Computed properties of Ba2CuO2Cl2 (I4/mmm)

This crystal was built from Ca2CuO2Cl2 (I4/mmm) by replacing Ca by Ba.

We optimised the atoms and lattice with plane-wave r2SCAN in VASP, keeping the symmetry. For comparison we relaxed it with PBEsol (VASP) and the machine-learned potential MACE-MPA-0.

Computing times, on virtual CPUs of a shared Intel Xeon server
Method | k-points | One run
r2SCAN (VASP) | 9×9×9 | not given
r2SCAN (GPAW) | 9×9×9 | 22 min on 8 CPUs
PBEsol (VASP) | 9×9×9 | not given
LAK (VASP) | 9×9×9 | not given
MACE-MPA-0 | n/a | under 1 s on 1 CPU
One run is the wall time to compute the 7-atom cell from scratch, at fixed geometry with those k-points, plus any analysis of its bands, orbitals and charges, which differs between methods.

The density of states is a broadened average over interpolated bands, and can be 20% or more from the value at the Fermi level itself.

Property | Method and value
Formation energy (eV/atom) | r2SCAN gives −2.356, PBEsol gives −2.158, MACE-MPA-0 gives −2.162
Volume per atom (Å³) | r2SCAN gives 19.96, PBEsol gives 19.25, MACE-MPA-0 gives 21.68
Bulk modulus (GPa) | MACE-MPA-0 gives 36
Density of states at E_F (states/eV per atom) | r2SCAN gives 0.13, PBEsol gives 0.13

It has no band gap in r2SCAN, and the states at the Fermi level are mainly Cu d and O p.

At 0 K, MACE-MPA-0 finds no imaginary vibration in a supercell of 28 atoms.

Tetragonal, I4/mmm (No. 139), with a = 4.096 Å, c = 16.654 Å
O 4c (0, 1/2, 0)
Cl 4e (0, 0, 0.1838)
Ba 4e (0, 0, 0.3901)
Cu 2a (0, 0, 0)